Orthorhombic Ho3Fe2Si3 from first principles

The starting structure is Materials Project mp-1212296.

VASP relaxed the atoms and the lattice in PBE, with PBE PAW potentials (Si, Fe_pv, Ho_3), a 520 eV cutoff, Gaussian smearing of 0.1 eV and 7×7×2 k-points along the computed cell's own vectors. The spins are collinear and spin–orbit coupling is left out, so no moment has an orbital part. An atom's moment is the part within a sphere round it, so the atoms' moments needn't add up to the cell's. In a test, a search of spin orders like the one below ended with antiparallel spins for three in four known antiferromagnets, and with parallel ones for seven in eight ferromagnets.

Computing times, on virtual CPUs of a shared Intel Xeon server
Method | k-points | Work | Runs | Total CPU time
PBE (VASP) | 7×7×2 | 1 cell of 16 atoms, relaxed | 4 | 5.1 h
A total includes any relaxation, mostly from another method's geometry, and further runs for band edges, spin states, other properties or references, whose cells and meshes can differ.

The 4f electrons of Ho are frozen in the core, as in Ho³⁺, so no computed moment includes theirs. By Hund's rules the free ion has 10 μB, from spin and orbit together, and a crystal's field can lower that. The PBE formation energy is against the pure elements, each relaxed by the same method, and has no fitted corrections. In a test on known compounds, such values lay typically 0.05 eV per atom from measured enthalpies, and over 0.18 in one case of ten. It doesn't show whether the crystal is stable against other compounds.

The crystal is orthorhombic (Cmcm). Its 16-atom cell in POSCAR format:
Ho3Fe2Si3
1.0
2.0353 -5.2338 0
2.0353 5.2338 0
0 0 13.5434
Si Fe Ho
6 4 6
Direct
0.3243 0.6757 0.25
0.6757 0.3243 0.75
0.6251 0.3749 0.0399
0.3749 0.6251 0.9601
0.3749 0.6251 0.5399
0.6251 0.3749 0.4601
0.785 0.215 0.5804
0.215 0.785 0.4196
0.215 0.785 0.0804
0.785 0.215 0.9196
0.6355 0.3645 0.25
0.3645 0.6355 0.75
0.9192 0.0808 0.1119
0.0808 0.9192 0.8881
0.0808 0.9192 0.6119
0.9192 0.0808 0.3881

Spin moments in μB, without the 4f electrons of Ho, in the same order of atoms:
PBE: 0.00 0.00 0.00 0.00 0.00 0.00 0.00 0.00 0.00 0.00 0.00 0.00 0.00 0.00 0.00 0.00

Net spin moment of the 16-atom cell, without the 4f electrons of Ho: PBE gives 0.00 μB
Formation energy: PBE gives −0.675 eV/atom
Volume: PBE gives 18.03 Å³ per atom

In PBE the state given has no atom with a moment of 0.1 μB or more, and no gap or one of under 0.1 eV. Its spins started with sizes of 3 μB on Fe. The crystal was first relaxed from a start with parallel spins, and two other patterns of signs were then tried at that geometry. The first state is the one given. The nearest other had antiparallel spins that cancel, and lay within 1 meV per atom of Fe of it, above or below. So small a difference leaves the true order open. The relaxation kept the symmetry of the atoms and their starting spins. Any distortions of under 0.02 Å were then averaged out.